Relaxed structures: In2GaAl5N8

In In2GaAl5N8, every Ga atom was replaced by B or Sc. Each began in the structure of In2GaAl5N8, and the atoms and the lattice relaxed within its symmetry.

In2GaAl5N8 (Cm), relaxed in LDA (CP2K):
{"group": "Cm", "cell": {"a": 11.776, "b": 3.185, "c": 11.111, "beta": 118.32}, "sites": [["Al", "2a", 0.0003, 0, 0.3236], ["Al", "2a", 0.0033, 0.5, 0.0872], ["Al", "2a", 0.0083, 0, 0.8457], ["Al", "2a", 0.2441, 0.5, 0.5355], ["Al", "2a", 0.2517, 0.5, 0.0483], ["Ga", "2a", 0.2482, 0, 0.2865], ["In", "2a", 0.2594, 0, 0.7984], ["In", "2a", 0.4885, 0, 0.5764], ["N", "2a", 0.1865, 0.5, 0.1754], ["N", "2a", 0.1875, 0.5, 0.6626], ["N", "2a", 0.1876, 0, 0.4249], ["N", "2a", 0.191, 0, 0.9444], ["N", "2a", 0.4241, 0.5, 0.6515], ["N", "2a", 0.4371, 0, 0.3645], ["N", "2a", 0.4397, 0.5, 0.1323], ["N", "2a", 0.4626, 0, 0.903]]}

In2BAl5N8 (Cm), unstable to distortion according to a learned potential, relaxed in PBEsol (our DFT code):
{"group": "Cm", "cell": {"a": 11.58, "b": 3.13, "c": 10.952, "beta": 117.78}, "sites": [["Al", "2a", 0.0124, 0, 0.6809], ["Al", "2a", 0.2461, 0, 0.9436], ["Al", "2a", 0.2544, 0, 0.4774], ["Al", "2a", 0.4877, 0, 0.9027], ["Al", "2a", 0.4894, 0.5, 0.1523], ["B", "2a", 0.2491, 0.5, 0.7058], ["In", "2a", 0.0131, 0.5, 0.4268], ["In", "2a", 0.2395, 0.5, 0.2039], ["N", "2a", 0.0345, 0.5, 0.0917], ["N", "2a", 0.0595, 0, 0.8665], ["N", "2a", 0.0758, 0, 0.3472], ["N", "2a", 0.0911, 0.5, 0.645], ["N", "2a", 0.2992, 0, 0.7991], ["N", "2a", 0.3064, 0.5, 0.0529], ["N", "2a", 0.3082, 0.5, 0.5962], ["N", "2a", 0.3137, 0, 0.3481]]}

In2ScAl5N8 (Cm), relaxed in PBEsol (our DFT code):
{"group": "Cm", "cell": {"a": 11.92, "b": 3.249, "c": 11.378, "beta": 119.01}, "sites": [["Al", "2a", 0.2474, 0, 0.9553], ["Al", "2a", 0.2581, 0, 0.4593], ["Al", "2a", 0.4918, 0.5, 0.1551], ["Al", "2a", 0.4974, 0.5, 0.6733], ["Al", "2a", 0.498, 0, 0.9173], ["In", "2a", 0.0136, 0.5, 0.4231], ["In", "2a", 0.2425, 0.5, 0.2032], ["N", "2a", 0.0386, 0.5, 0.0998], ["N", "2a", 0.056, 0, 0.866], ["N", "2a", 0.0571, 0.5, 0.6329], ["N", "2a", 0.0753, 0, 0.3482], ["N", "2a", 0.307, 0.5, 0.0576], ["N", "2a", 0.3125, 0.5, 0.5655], ["N", "2a", 0.3138, 0, 0.3337], ["N", "2a", 0.3157, 0, 0.8352], ["Sc", "2a", 0.2551, 0.5, 0.7143]]}

In2ScAl5N8 (Cm), relaxed in LDA (CP2K):
{"group": "Cm", "cell": {"a": 11.847, "b": 3.222, "c": 11.286, "beta": 119.02}, "sites": [["Al", "2a", 0.0026, 0.5, 0.083], ["Al", "2a", 0.0027, 0, 0.3262], ["Al", "2a", 0.0086, 0, 0.8453], ["Al", "2a", 0.2417, 0.5, 0.5406], ["Al", "2a", 0.2529, 0.5, 0.0451], ["In", "2a", 0.258, 0, 0.7973], ["In", "2a", 0.4858, 0, 0.5763], ["N", "2a", 0.1843, 0.5, 0.1648], ["N", "2a", 0.1858, 0.5, 0.6657], ["N", "2a", 0.187, 0, 0.4344], ["N", "2a", 0.1929, 0, 0.9428], ["N", "2a", 0.4239, 0.5, 0.652], ["N", "2a", 0.4426, 0, 0.366], ["N", "2a", 0.4441, 0.5, 0.1338], ["N", "2a", 0.462, 0, 0.9006], ["Sc", "2a", 0.2451, 0, 0.2861]]}
